Relaxed structures: BaSr3Zn2

In BaSr3Zn2, every Ba atom was replaced by K or Ca. Each began in the structure of BaSr3Zn2, and the atoms and the lattice relaxed within its symmetry.

BaSr3Zn2 (P4mm), relaxed in LDA (GPAW):
{"group": "P4mm", "cell": {"a": 3.856, "c": 13.921}, "sites": [["Ba", "1a", 0, 0, 0.0031], ["Sr", "1a", 0, 0, 0.2686], ["Sr", "1b", 0.5, 0.5, 0.5003], ["Sr", "1b", 0.5, 0.5, 0.7595], ["Zn", "1a", 0, 0, 0.6303], ["Zn", "1b", 0.5, 0.5, 0.1431]]}

BaSr3Zn2 (P4mm), relaxed in BEEF-vdW (VASP):
{"group": "P4mm", "cell": {"a": 4.056, "c": 14.496}, "sites": [["Ba", "1a", 0, 0, 0.0016], ["Sr", "1a", 0, 0, 0.2704], ["Sr", "1b", 0.5, 0.5, 0.4988], ["Sr", "1b", 0.5, 0.5, 0.7608], ["Zn", "1a", 0, 0, 0.6304], ["Zn", "1b", 0.5, 0.5, 0.1429]]}

BaSr3Zn2 (P4mm), relaxed in optB88-vdW (CP2K):
{"group": "P4mm", "cell": {"a": 3.988, "c": 14.282}, "sites": [["Ba", "1a", 0, 0, 0.0015], ["Sr", "1a", 0, 0, 0.2707], ["Sr", "1b", 0.5, 0.5, 0.4981], ["Sr", "1b", 0.5, 0.5, 0.7596], ["Zn", "1a", 0, 0, 0.6298], ["Zn", "1b", 0.5, 0.5, 0.1452]]}

KSr3Zn2 (P4mm), relaxed in PBEsol (our DFT code):
{"group": "P4mm", "cell": {"a": 3.925, "c": 14.583}, "sites": [["K", "1a", 0, 0, 0.0035], ["Sr", "1a", 0, 0, 0.2737], ["Sr", "1b", 0.5, 0.5, 0.496], ["Sr", "1b", 0.5, 0.5, 0.7469], ["Zn", "1a", 0, 0, 0.6232], ["Zn", "1b", 0.5, 0.5, 0.1616]]}

KSr3Zn2 (P4mm), relaxed in LDA (GPAW):
{"group": "P4mm", "cell": {"a": 3.842, "c": 14.199}, "sites": [["K", "1a", 0, 0, 0.0025], ["Sr", "1a", 0, 0, 0.2724], ["Sr", "1b", 0.5, 0.5, 0.4963], ["Sr", "1b", 0.5, 0.5, 0.7499], ["Zn", "1a", 0, 0, 0.625], ["Zn", "1b", 0.5, 0.5, 0.1588]]}

KSr3Zn2 (P4mm), relaxed in BEEF-vdW (VASP):
{"group": "P4mm", "cell": {"a": 4.062, "c": 14.906}, "sites": [["K", "1a", 0, 0, 0.9994], ["Sr", "1a", 0, 0, 0.2762], ["Sr", "1b", 0.5, 0.5, 0.4952], ["Sr", "1b", 0.5, 0.5, 0.7486], ["Zn", "1a", 0, 0, 0.624], ["Zn", "1b", 0.5, 0.5, 0.1616]]}

KSr3Zn2 (P4mm), relaxed in optB88-vdW (CP2K):
{"group": "P4mm", "cell": {"a": 3.981, "c": 14.562}, "sites": [["K", "1a", 0, 0, 0.0013], ["Sr", "1a", 0, 0, 0.2752], ["Sr", "1b", 0.5, 0.5, 0.494], ["Sr", "1b", 0.5, 0.5, 0.7497], ["Zn", "1a", 0, 0, 0.623], ["Zn", "1b", 0.5, 0.5, 0.1617]]}

CaSr3Zn2 (P4mm), relaxed in LDA (GPAW):
{"group": "P4mm", "cell": {"a": 3.759, "c": 13.462}, "sites": [["Ca", "1a", 0, 0, 0.0016], ["Sr", "1a", 0, 0, 0.2609], ["Sr", "1b", 0.5, 0.5, 0.5053], ["Sr", "1b", 0.5, 0.5, 0.7769], ["Zn", "1a", 0, 0, 0.6408], ["Zn", "1b", 0.5, 0.5, 0.1194]]}

CaSr3Zn2 (P4mm), relaxed in BEEF-vdW (VASP):
{"group": "P4mm", "cell": {"a": 3.954, "c": 13.989}, "sites": [["Ca", "1a", 0, 0, 0.9996], ["Sr", "1a", 0, 0, 0.2628], ["Sr", "1b", 0.5, 0.5, 0.5037], ["Sr", "1b", 0.5, 0.5, 0.7779], ["Zn", "1a", 0, 0, 0.6403], ["Zn", "1b", 0.5, 0.5, 0.1207]]}

CaSr3Zn2 (P4mm), relaxed in optB88-vdW (CP2K):
{"group": "P4mm", "cell": {"a": 3.882, "c": 13.754}, "sites": [["Ca", "1a", 0, 0, 0.9996], ["Sr", "1a", 0, 0, 0.2619], ["Sr", "1b", 0.5, 0.5, 0.5041], ["Sr", "1b", 0.5, 0.5, 0.7791], ["Zn", "1a", 0, 0, 0.6419], ["Zn", "1b", 0.5, 0.5, 0.1182]]}

CaSr3Zn2 (P4mm), held on the lattice of BaSr3Zn2, relaxed in r2SCAN (our DFT code):
{"group": "P4mm", "cell": {"a": 3.997, "c": 14.601}, "sites": [["Ca", "1a", 0, 0, 0.0047], ["Sr", "1a", 0, 0, 0.256], ["Sr", "1b", 0.5, 0.5, 0.5106], ["Sr", "1b", 0.5, 0.5, 0.7723], ["Zn", "1a", 0, 0, 0.6411], ["Zn", "1b", 0.5, 0.5, 0.1201]]}

CaSr3Zn2 (P4mm), held on the lattice of BaSr3Zn2, relaxed in PBEsol (our DFT code):
{"group": "P4mm", "cell": {"a": 3.927, "c": 14.202}, "sites": [["Ca", "1a", 0, 0, 0.0034], ["Sr", "1a", 0, 0, 0.2582], ["Sr", "1b", 0.5, 0.5, 0.5083], ["Sr", "1b", 0.5, 0.5, 0.7741], ["Zn", "1a", 0, 0, 0.6408], ["Zn", "1b", 0.5, 0.5, 0.1202]]}

CaSr3Zn2 (P4mm), held on the lattice of BaSr3Zn2, relaxed in LDA (GPAW):
{"group": "P4mm", "cell": {"a": 3.856, "c": 13.922}, "sites": [["Ca", "1a", 0, 0, 0.0034], ["Sr", "1a", 0, 0, 0.2581], ["Sr", "1b", 0.5, 0.5, 0.5082], ["Sr", "1b", 0.5, 0.5, 0.7747], ["Zn", "1a", 0, 0, 0.6411], ["Zn", "1b", 0.5, 0.5, 0.1195]]}

CaSr3Zn2 (P4mm), held on the lattice of BaSr3Zn2, relaxed in BEEF-vdW (VASP):
{"group": "P4mm", "cell": {"a": 4.056, "c": 14.496}, "sites": [["Ca", "1a", 0, 0, 0.0003], ["Sr", "1a", 0, 0, 0.2605], ["Sr", "1b", 0.5, 0.5, 0.506], ["Sr", "1b", 0.5, 0.5, 0.7768], ["Zn", "1a", 0, 0, 0.6413], ["Zn", "1b", 0.5, 0.5, 0.12]]}

CaSr3Zn2 (P4mm), held on the lattice of BaSr3Zn2, relaxed in optB88-vdW (CP2K):
{"group": "P4mm", "cell": {"a": 3.988, "c": 14.283}, "sites": [["Ca", "1a", 0, 0, 0.0017], ["Sr", "1a", 0, 0, 0.26], ["Sr", "1b", 0.5, 0.5, 0.5063], ["Sr", "1b", 0.5, 0.5, 0.7765], ["Zn", "1a", 0, 0, 0.6408], ["Zn", "1b", 0.5, 0.5, 0.1197]]}
